Relaxed structures: Ga4AsSb3

One point defect at a time was put into Ga4AsSb3: Sb-on-Ga antisite (next to 2 As and 2 Sb); As vacancy; Sb-on-As antisite. The perfect cell has 32 atoms. Its lattice was held, and the atoms relaxed.

Ga4AsSb3 (P-4m2), relaxed in r2SCAN+D3(BJ):
{"group": "P-4m2", "cell": {"a": 4.24, "c": 11.936}, "sites": [["As", "1c", 0.5, 0.5, 0.5], ["Ga", "2g", 0, 0.5, 0.1294], ["Ga", "2g", 0, 0.5, 0.6123], ["Sb", "1b", 0.5, 0.5, 0], ["Sb", "2e", 0, 0, 0.2585]]}

A neutral Sb-on-Ga antisite (next to 2 As and 2 Sb) in Ga4AsSb3 (P-4m2), 32-atom cell, relaxed in r2SCAN:
32
Lattice="0 8.5237 0 -8.5237 0 0 4.2619 4.2619 12.0062" pbc="T T T"
Sb -6.393 2.158 0.01
Sb -6.393 6.366 0.01
Ga -4.238 2.186 1.509
Ga -0.023 2.186 1.509
Ga -4.238 6.338 1.509
Ga -0.023 6.338 1.509
Sb -4.106 8.524 2.969
Sb -0.156 8.524 2.969
Sb -4.247 4.262 3.112
Sb -0.015 4.262 3.112
Ga -6.393 4.262 4.619
Ga -2.131 4.262 4.663
Sb -6.393 8.524 4.721
Ga -2.131 8.524 4.708
As -2.131 2.15 6.004
As -2.131 6.373 6.004
As 2.131 2.373 6.148
As 2.131 6.151 6.148
Ga -4.222 6.348 7.383
Ga -0.04 6.348 7.383
Ga -4.222 10.699 7.383
Ga -0.04 10.699 7.383
Sb -4.254 8.524 8.86
Sb -0.008 8.524 8.86
Sb -4.225 4.262 8.97
Sb -0.037 4.262 8.97
Ga 2.131 4.262 10.448
Ga -2.131 8.524 10.421
Ga 2.131 8.524 10.371
Ga -2.131 4.262 10.535
Sb 2.131 6.422 11.949
Sb 2.131 10.625 11.949

A neutral Sb-on-Ga antisite (next to 2 As and 2 Sb) in Ga4AsSb3 (P-4m2), 32-atom cell, relaxed in PBEsol:
32
Lattice="0 8.5038 0 -8.5038 0 0 4.2519 4.2519 11.9681" pbc="T T T"
Sb -6.378 2.13 0.018
Sb -6.378 6.374 0.018
Ga -4.227 2.177 1.51
Ga -0.025 2.177 1.51
Ga -4.227 6.327 1.51
Ga -0.025 6.327 1.51
Sb -4.015 8.504 2.974
Sb -0.237 8.504 2.974
Sb -4.236 4.252 3.104
Sb -0.016 4.252 3.104
Ga -6.378 4.252 4.601
Sb -6.378 8.504 4.611
Ga -2.126 4.252 4.653
Ga -2.126 8.504 4.788
As -2.126 2.161 6.011
As -2.126 6.343 6.011
As 2.126 2.297 6.085
As 2.126 6.206 6.085
Ga -4.217 6.354 7.353
Ga -0.035 6.354 7.353
Ga -4.217 10.653 7.353
Ga -0.035 10.653 7.353
Sb -4.235 4.252 8.913
Sb -0.017 4.252 8.913
Sb -4.232 8.504 8.853
Sb -0.019 8.504 8.853
Ga 2.126 8.504 10.345
Ga 2.126 4.252 10.416
Ga -2.126 8.504 10.422
Ga -2.126 4.252 10.458
Sb 2.126 6.405 11.916
Sb 2.126 10.603 11.916

A neutral Sb-on-Ga antisite (next to 2 As and 2 Sb) in Ga4AsSb3 (P-4m2), 32-atom cell, relaxed in r2SCAN+D3(BJ):
32
Lattice="0 8.4803 0 -8.4803 0 0 4.2401 4.2401 11.9363" pbc="T T T"
Sb -6.36 2.149 0.012
Sb -6.36 6.332 0.012
Ga -4.216 2.174 1.501
Ga -0.024 2.174 1.501
Ga -4.216 6.306 1.501
Ga -0.024 6.306 1.501
Sb -4.084 8.48 2.954
Sb -0.156 8.48 2.954
Sb -4.223 4.24 3.094
Sb -0.017 4.24 3.094
Ga -6.36 4.24 4.586
Ga -2.12 4.24 4.639
Sb -6.36 8.48 4.701
Ga -2.12 8.48 4.684
As -2.12 2.139 5.968
As -2.12 6.341 5.968
As 2.12 2.365 6.114
As 2.12 6.115 6.114
Ga -4.199 6.315 7.338
Ga -0.041 6.315 7.338
Ga -4.199 10.645 7.338
Ga -0.041 10.645 7.338
Sb -4.231 8.48 8.805
Sb -0.009 8.48 8.805
Sb -4.202 4.24 8.917
Sb -0.038 4.24 8.917
Ga 2.12 8.48 10.308
Ga 2.12 4.24 10.385
Ga -2.12 8.48 10.359
Ga -2.12 4.24 10.477
Sb 2.12 6.39 11.877
Sb 2.12 10.571 11.877

A neutral As vacancy in Ga4AsSb3 (P-4m2), 32-atom cell, relaxed in r2SCAN:
{"group": "F222", "cell": {"a": 12.054, "b": 12.054, "c": 24.012}, "sites": [["As", "4b", 0, 0, 0.5], ["As", "8h", 0.25, 0.25, 0.0019], ["Ga", "16k", 0.1174, 0.134, 0.4422], ["Ga", "16k", 0.1225, 0.1354, 0.6812], ["Ga", "16k", 0.1248, 0.1212, 0.1855], ["Ga", "16k", 0.1369, 0.0926, 0.9588], ["Sb", "4c", 0.25, 0.25, 0.25], ["Sb", "4d", 0.25, 0.25, 0.75], ["Sb", "8g", 0, 0, 0.2546], ["Sb", "16k", 0.0102, 0.2258, 0.8858], ["Sb", "16k", 0.2416, 0.004, 0.3789]]}

A neutral As vacancy in Ga4AsSb3 (P-4m2), 32-atom cell, relaxed in PBEsol:
{"group": "F222", "cell": {"a": 12.026, "b": 12.026, "c": 23.936}, "sites": [["As", "4b", 0, 0, 0.5], ["As", "8h", 0.25, 0.25, 0.0007], ["Ga", "16k", 0.1181, 0.1345, 0.4425], ["Ga", "16k", 0.1226, 0.1361, 0.6805], ["Ga", "16k", 0.1246, 0.1208, 0.1856], ["Ga", "16k", 0.1339, 0.0903, 0.96], ["Sb", "4c", 0.25, 0.25, 0.25], ["Sb", "4d", 0.25, 0.25, 0.75], ["Sb", "8g", 0, 0, 0.2554], ["Sb", "16k", 0.0102, 0.2244, 0.8864], ["Sb", "16k", 0.2425, 0.0034, 0.3794]]}

A neutral As vacancy in Ga4AsSb3 (P-4m2), 32-atom cell, relaxed in r2SCAN+D3(BJ):
{"group": "F222", "cell": {"a": 11.993, "b": 11.993, "c": 23.873}, "sites": [["As", "4b", 0, 0, 0.5], ["As", "8h", 0.25, 0.25, 0.0015], ["Ga", "16k", 0.1173, 0.1345, 0.4423], ["Ga", "16k", 0.1222, 0.1363, 0.6808], ["Ga", "16k", 0.1249, 0.1207, 0.1856], ["Ga", "16k", 0.1363, 0.0907, 0.9595], ["Sb", "4c", 0.25, 0.25, 0.25], ["Sb", "4d", 0.25, 0.25, 0.75], ["Sb", "8g", 0, 0, 0.2551], ["Sb", "16k", 0.0103, 0.2241, 0.8863], ["Sb", "16k", 0.2413, 0.0038, 0.3791]]}

A neutral Sb-on-As antisite in Ga4AsSb3 (P-4m2), 32-atom cell, relaxed in r2SCAN:
{"group": "I-4m2", "cell": {"a": 8.524, "c": 24.012}, "sites": [["As", "2d", 0, 0.5, 0.75], ["As", "4e", 0, 0, 0.2501], ["Ga", "8i", 0, 0.238, 0.1907], ["Ga", "8i", 0, 0.2485, 0.4345], ["Ga", "8i", 0, 0.2513, 0.6939], ["Ga", "8i", 0, 0.2534, 0.9372], ["Sb", "2a", 0, 0, 0], ["Sb", "2b", 0, 0, 0.5], ["Sb", "2c", 0, 0.5, 0.25], ["Sb", "4f", 0, 0.5, 0.0024], ["Sb", "16j", 0.247, 0.2525, 0.8718]]}

A neutral Sb-on-As antisite in Ga4AsSb3 (P-4m2), 32-atom cell, relaxed in PBEsol:
{"group": "I-4m2", "cell": {"a": 8.504, "c": 23.936}, "sites": [["As", "2d", 0, 0.5, 0.75], ["As", "4e", 0, 0, 0.2502], ["Ga", "8i", 0, 0.2379, 0.1907], ["Ga", "8i", 0, 0.2483, 0.4345], ["Ga", "8i", 0, 0.2513, 0.694], ["Ga", "8i", 0, 0.2536, 0.9372], ["Sb", "2a", 0, 0, 0], ["Sb", "2b", 0, 0, 0.5], ["Sb", "2c", 0, 0.5, 0.25], ["Sb", "4f", 0, 0.5, 0.0026], ["Sb", "16j", 0.2469, 0.2526, 0.8718]]}

A neutral Sb-on-As antisite in Ga4AsSb3 (P-4m2), 32-atom cell, relaxed in r2SCAN+D3(BJ):
{"group": "I-4m2", "cell": {"a": 8.48, "c": 23.873}, "sites": [["As", "2d", 0, 0.5, 0.75], ["As", "4e", 0, 0, 0.2502], ["Ga", "8i", 0, 0.2379, 0.1907], ["Ga", "8i", 0, 0.2483, 0.4345], ["Ga", "8i", 0, 0.2513, 0.694], ["Ga", "8i", 0, 0.2536, 0.9372], ["Sb", "2a", 0, 0, 0], ["Sb", "2b", 0, 0, 0.5], ["Sb", "2c", 0, 0.5, 0.25], ["Sb", "4f", 0, 0.5, 0.0025], ["Sb", "16j", 0.2469, 0.2526, 0.8718]]}
